Computed properties of MgMnMo2O8 (P-1)

This crystal was derived from MgMoO4 (P2/c) by making a 2 + 2 superlattice of Mg and Mn (001) planes.

Structure relaxed by r2SCAN in the program VASP. Also run on that structure: the hybrid HSE06 (VASP).

Computing times, on virtual CPUs of a shared Intel Xeon server
Method | k-points | One run
r2SCAN (VASP) | 5×4×2 | not given
r2SCAN (GPAW) | 5×4×2 | 24 min on 8 CPUs
SCAN (VASP) | 5×4×2 | not given
SCAN+rVV10 (VASP) | 5×4×2 | not given
r2SCAN0 (VASP) | 3×2×1 | not given
HSE06 (VASP) | 3×2×1 | not given
PBEsol+DMFT (w2dynamics) | 8×6×4 | not given
One run is the wall time to compute the 24-atom cell from scratch, at fixed geometry with those k-points, plus any analysis of its bands, orbitals and charges, which differs between methods. DMFT's k-points and times are for primitive cells, which can have fewer atoms, and one run covers its bands and all the iterations of its loop.

The formation energy's elemental references include antiferromagnetic fcc Mn. Bulk MgMnMo2O8 (2 + 2 superlattice) was computed with parallel spins. At its relaxed geometry under PBEsol, one antiparallel start ends about 35 meV per magnetic atom lower, so the moment, gap and stability given are not the ground state's.

Triclinic, P-1 (No. 2), with a = 4.716 Å, b = 5.711 Å, c = 9.844 Å, α = 90.1°, β = 90.3°, γ = 90.1°
O 2i (0.242, 0.877, 0.048), 2i (0.755, 0.121, 0.450), 2i (0.245, 0.118, 0.802), 2i (0.243, 0.126, 0.297), 2i (0.287, 0.608, 0.279), 2i (0.720, 0.395, 0.220), 2i (0.284, 0.394, 0.529), 2i (0.284, 0.392, 0.031)
Mn 2i (0.001, 0.180, 0.627)
Mg 2i (0.000, 0.177, 0.125)
Mo 2i (0.503, 0.314, 0.373), 2i (0.500, 0.689, 0.123)

At 0 K, the machine-learned potential SevenNet-0 finds no imaginary vibration in a supercell of 48 atoms.

Band gap (eV): r2SCAN gives 0.94, HSE06 gives 2.01
Formation energy (eV/atom): r2SCAN gives −2.374
Spin moment per atom (μB): r2SCAN gives 0.42, HSE06 gives 0.42
Volume per atom (Å³): r2SCAN gives 11.04

In r2SCAN the valence edge is mainly Mn d and O p; the conduction edge is mainly Mo d. In GPAW, r2SCAN gives a band gap of 0.81 eV. r2SCAN0 typically makes a semiconductor's gap 0.7 eV too wide. The hybrid r2SCAN0 in the program VASP disagrees on the band gap, giving 2.98 eV. Dynamical mean-field theory (PBEsol+DMFT in w2dynamics; U = 6.8 eV and J = 0.76 eV on Mn d; U = 3.7 eV and J = 0.53 eV on Mo d; a static U of 8 eV on O p) describes the paramagnet at 600 K. Such results depend on U and J, and a gap is typically 0.6 eV off. The paramagnet is an insulator, whose states are 57% Mn and Mo d just below the gap and 31% just above. It has a gap of about 2.0 eV and unscreened d moments of up to 4.7 μB.